Relaxed structures: B4N3P

In B4N3P, one P atom in 8 was replaced by C, Si or Se. All runs used one cell of 64 atoms, in which the atoms and the lattice relaxed.

C substituting for P in B4N3P (Amm2), 1 in 8, relaxed in r2SCAN:
{"group": "Cmm2", "cell": {"a": 10.739, "b": 10.976, "c": 7.774}, "sites": [["B", "4d", 0.1098, 0, 0.5068], ["B", "4d", 0.1247, 0.5, 0.9951], ["B", "4d", 0.1251, 0, 0.999], ["B", "4d", 0.1262, 0.5, 0.5272], ["B", "4e", 0, 0.1135, 0.7369], ["B", "4e", 0, 0.1188, 0.2554], ["B", "4e", 0, 0.3613, 0.2415], ["B", "4e", 0, 0.3854, 0.7406], ["B", "8f", 0.1238, 0.247, 0.4953], ["B", "8f", 0.1242, 0.2469, 0.0301], ["B", "8f", 0.2488, 0.1133, 0.7372], ["B", "8f", 0.2493, 0.3649, 0.2407], ["C", "2a", 0, 0, 0.372], ["N", "2a", 0, 0, 0.8721], ["N", "2b", 0, 0.5, 0.8734], ["N", "4c", 0.25, 0.25, 0.3723], ["N", "4d", 0.25, 0, 0.8719], ["N", "4e", 0, 0.2455, 0.3743], ["N", "8f", 0.1228, 0.1207, 0.6204], ["N", "8f", 0.1245, 0.3705, 0.1265], ["N", "8f", 0.1245, 0.124, 0.1291], ["N", "8f", 0.1248, 0.3778, 0.6267], ["P", "2b", 0, 0.5, 0.3735], ["P", "4c", 0.25, 0.25, 0.8731], ["P", "4d", 0.2481, 0, 0.3749], ["P", "4e", 0, 0.2484, 0.8734]]}

C substituting for P in B4N3P (Amm2), 1 in 8, relaxed in PBEsol:
{"group": "Cmm2", "cell": {"a": 10.705, "b": 10.946, "c": 7.756}, "sites": [["B", "4d", 0.1094, 0, 0.5077], ["B", "4d", 0.1248, 0.5, 0.9958], ["B", "4d", 0.125, 0, 0.9993], ["B", "4d", 0.1261, 0.5, 0.528], ["B", "4e", 0, 0.1131, 0.7367], ["B", "4e", 0, 0.1191, 0.2552], ["B", "4e", 0, 0.3608, 0.241], ["B", "4e", 0, 0.3858, 0.7403], ["B", "8f", 0.1239, 0.2474, 0.4958], ["B", "8f", 0.1242, 0.2469, 0.0309], ["B", "8f", 0.2486, 0.1129, 0.7367], ["B", "8f", 0.2494, 0.3646, 0.2403], ["C", "2a", 0, 0, 0.3718], ["N", "2a", 0, 0, 0.8722], ["N", "2b", 0, 0.5, 0.8731], ["N", "4c", 0.25, 0.25, 0.3723], ["N", "4d", 0.2499, 0, 0.8719], ["N", "4e", 0, 0.2456, 0.374], ["N", "8f", 0.1228, 0.1208, 0.6203], ["N", "8f", 0.1244, 0.1238, 0.1292], ["N", "8f", 0.1245, 0.3711, 0.1263], ["N", "8f", 0.1247, 0.3773, 0.6265], ["P", "2b", 0, 0.5, 0.3729], ["P", "4c", 0.25, 0.25, 0.8728], ["P", "4d", 0.2481, 0, 0.3748], ["P", "4e", 0, 0.2484, 0.8732]]}

Si substituting for P in B4N3P (Amm2), 1 in 8, relaxed in r2SCAN:
{"group": "Cmm2", "cell": {"a": 10.805, "b": 11.105, "c": 7.854}, "sites": [["B", "4d", 0.1223, 0, 0.5356], ["B", "4d", 0.1249, 0, 0.9948], ["B", "4d", 0.1255, 0.5, 0.9963], ["B", "4d", 0.1272, 0.5, 0.5246], ["B", "4e", 0, 0.1156, 0.7426], ["B", "4e", 0, 0.1382, 0.2368], ["B", "4e", 0, 0.3654, 0.2401], ["B", "4e", 0, 0.386, 0.7392], ["B", "8f", 0.1247, 0.2512, 0.4943], ["B", "8f", 0.1255, 0.2516, 0.0244], ["B", "8f", 0.2485, 0.1355, 0.2388], ["B", "8f", 0.2495, 0.1149, 0.7409], ["N", "2a", 0, 0, 0.8736], ["N", "2b", 0, 0.5, 0.8722], ["N", "4c", 0.25, 0.25, 0.3724], ["N", "4d", 0.2498, 0, 0.8727], ["N", "4e", 0, 0.2527, 0.3723], ["N", "8f", 0.1247, 0.1225, 0.6294], ["N", "8f", 0.1255, 0.373, 0.1265], ["N", "8f", 0.1256, 0.1304, 0.1235], ["N", "8f", 0.1258, 0.3787, 0.6254], ["P", "2b", 0, 0.5, 0.3737], ["P", "4c", 0.25, 0.25, 0.8741], ["P", "4d", 0.2435, 0, 0.3739], ["P", "4e", 0, 0.2515, 0.875], ["Si", "2a", 0, 0, 0.3674]]}

Si substituting for P in B4N3P (Amm2), 1 in 8, relaxed in PBEsol:
{"group": "Cmm2", "cell": {"a": 10.77, "b": 11.071, "c": 7.834}, "sites": [["B", "4d", 0.1223, 0, 0.5365], ["B", "4d", 0.1249, 0, 0.9955], ["B", "4d", 0.1254, 0.5, 0.9967], ["B", "4d", 0.1274, 0.5, 0.5253], ["B", "4e", 0, 0.1152, 0.7423], ["B", "4e", 0, 0.139, 0.2364], ["B", "4e", 0, 0.365, 0.2397], ["B", "4e", 0, 0.3864, 0.7387], ["B", "8f", 0.1247, 0.2511, 0.495], ["B", "8f", 0.1256, 0.2517, 0.0253], ["B", "8f", 0.2486, 0.1359, 0.2386], ["B", "8f", 0.2496, 0.1145, 0.7405], ["N", "2a", 0, 0, 0.8733], ["N", "2b", 0, 0.5, 0.8721], ["N", "4c", 0.25, 0.25, 0.3722], ["N", "4d", 0.2498, 0, 0.8724], ["N", "4e", 0, 0.2526, 0.3721], ["N", "8f", 0.1247, 0.1231, 0.6292], ["N", "8f", 0.1255, 0.3734, 0.1265], ["N", "8f", 0.1256, 0.13, 0.1234], ["N", "8f", 0.1258, 0.3783, 0.6252], ["P", "2b", 0, 0.5, 0.3735], ["P", "4c", 0.25, 0.25, 0.8738], ["P", "4d", 0.2432, 0, 0.3736], ["P", "4e", 0, 0.2515, 0.8747], ["Si", "2a", 0, 0, 0.3669]]}

Se substituting for P in B4N3P (Amm2), 1 in 8, relaxed in r2SCAN:
{"group": "Cmm2", "cell": {"a": 10.942, "b": 11.095, "c": 7.797}, "sites": [["B", "4d", 0.1244, 0.5, 0.525], ["B", "4d", 0.1249, 0, 0.9951], ["B", "4d", 0.1252, 0.5, 0.9967], ["B", "4d", 0.1311, 0, 0.53], ["B", "4e", 0, 0.1144, 0.7413], ["B", "4e", 0, 0.1424, 0.2337], ["B", "4e", 0, 0.3655, 0.2389], ["B", "4e", 0, 0.3855, 0.74], ["B", "8f", 0.125, 0.251, 0.0237], ["B", "8f", 0.1255, 0.2511, 0.4965], ["B", "8f", 0.2494, 0.3856, 0.741], ["B", "8f", 0.2499, 0.3642, 0.2403], ["N", "2a", 0, 0, 0.8728], ["N", "2b", 0, 0.5, 0.872], ["N", "4c", 0.25, 0.25, 0.3727], ["N", "4d", 0.25, 0, 0.8729], ["N", "4e", 0, 0.2503, 0.3714], ["N", "8f", 0.1245, 0.1287, 0.1263], ["N", "8f", 0.125, 0.3776, 0.6258], ["N", "8f", 0.1251, 0.1216, 0.6267], ["N", "8f", 0.1252, 0.3726, 0.1258], ["P", "2b", 0, 0.5, 0.3751], ["P", "4c", 0.25, 0.25, 0.8749], ["P", "4d", 0.248, 0.5, 0.3741], ["P", "4e", 0, 0.2504, 0.8746], ["Se", "2a", 0, 0, 0.3739]]}

Se substituting for P in B4N3P (Amm2), 1 in 8, relaxed in PBEsol:
{"group": "Cmm2", "cell": {"a": 10.907, "b": 11.063, "c": 7.776}, "sites": [["B", "4d", 0.1244, 0.5, 0.5262], ["B", "4d", 0.125, 0, 0.9957], ["B", "4d", 0.1251, 0.5, 0.9971], ["B", "4d", 0.1311, 0, 0.5305], ["B", "4e", 0, 0.114, 0.7407], ["B", "4e", 0, 0.1427, 0.2332], ["B", "4e", 0, 0.365, 0.2385], ["B", "4e", 0, 0.3859, 0.7397], ["B", "8f", 0.125, 0.2509, 0.0246], ["B", "8f", 0.1255, 0.2509, 0.4971], ["B", "8f", 0.2493, 0.386, 0.7404], ["B", "8f", 0.2499, 0.3637, 0.2397], ["N", "2a", 0, 0, 0.8727], ["N", "2b", 0, 0.5, 0.8722], ["N", "4c", 0.25, 0.25, 0.3727], ["N", "4d", 0.25, 0, 0.8728], ["N", "4e", 0, 0.2503, 0.3716], ["N", "8f", 0.1246, 0.1282, 0.1261], ["N", "8f", 0.125, 0.3773, 0.6259], ["N", "8f", 0.1251, 0.1221, 0.6265], ["N", "8f", 0.1252, 0.3729, 0.1257], ["P", "2b", 0, 0.5, 0.3748], ["P", "4c", 0.25, 0.25, 0.8746], ["P", "4d", 0.2478, 0.5, 0.3737], ["P", "4e", 0, 0.2503, 0.8743], ["Se", "2a", 0, 0, 0.3736]]}
